Relaxed structures: HgBa2CuO4

In HgBa2CuO4, one Cu atom in 4 was replaced by Ag, Au or Bi. All runs used one cell of 32 atoms, in which the atoms and the lattice relaxed.

Ag substituting for Cu in HgBa2CuO4 (P4/mmm), 1 in 4, relaxed in LDA:
{"group": "I4/mmm", "cell": {"a": 7.725, "c": 18.711}, "sites": [["Ag", "2a", 0, 0, 0], ["Ba", "16m", 0.2479, 0.2479, 0.4012], ["Cu", "2b", 0, 0, 0.5], ["Cu", "4c", 0, 0.5, 0], ["Hg", "4d", 0, 0.5, 0.25], ["Hg", "4e", 0, 0, 0.2498], ["O", "4e", 0, 0, 0.1454], ["O", "4e", 0, 0, 0.3545], ["O", "8g", 0, 0.5, 0.1455], ["O", "8i", 0, 0.2634, 0], ["O", "8j", 0, 0.2486, 0.5]]}

Au substituting for Cu in HgBa2CuO4 (P4/mmm), 1 in 4, relaxed in LDA:
{"group": "I4/mmm", "cell": {"a": 7.722, "c": 18.798}, "sites": [["Au", "2a", 0, 0, 0], ["Ba", "16m", 0.2469, 0.2469, 0.401], ["Cu", "2b", 0, 0, 0.5], ["Cu", "4c", 0, 0.5, 0], ["Hg", "4d", 0, 0.5, 0.25], ["Hg", "4e", 0, 0, 0.2518], ["O", "4e", 0, 0, 0.1482], ["O", "4e", 0, 0, 0.3562], ["O", "8g", 0, 0.5, 0.1458], ["O", "8i", 0, 0.2593, 0], ["O", "8j", 0, 0.2485, 0.5]]}

Bi substituting for Cu in HgBa2CuO4 (P4/mmm), 1 in 4, relaxed in LDA:
{"group": "I4/mmm", "cell": {"a": 7.883, "c": 18.155}, "sites": [["Ba", "16m", 0.239, 0.239, 0.3974], ["Bi", "2a", 0, 0, 0], ["Cu", "2b", 0, 0, 0.5], ["Cu", "4c", 0, 0.5, 0], ["Hg", "4d", 0, 0.5, 0.25], ["Hg", "4e", 0, 0, 0.2416], ["O", "4e", 0, 0, 0.1304], ["O", "4e", 0, 0, 0.3516], ["O", "8g", 0, 0.5, 0.1414], ["O", "8i", 0, 0.2712, 0], ["O", "8j", 0, 0.243, 0.5]]}

Bi substituting for Cu in HgBa2CuO4 (P4/mmm), 1 in 4, relaxed in r2SCAN:
{"group": "I4/mmm", "cell": {"a": 8.055, "c": 18.679}, "sites": [["Ba", "16m", 0.2388, 0.2388, 0.3991], ["Bi", "2a", 0, 0, 0], ["Cu", "2b", 0, 0, 0.5], ["Cu", "4c", 0, 0.5, 0], ["Hg", "4d", 0, 0.5, 0.25], ["Hg", "4e", 0, 0, 0.2398], ["O", "4e", 0, 0, 0.1292], ["O", "4e", 0, 0, 0.3487], ["O", "8g", 0, 0.5, 0.1434], ["O", "8i", 0, 0.271, 0], ["O", "8j", 0, 0.2409, 0.5]]}
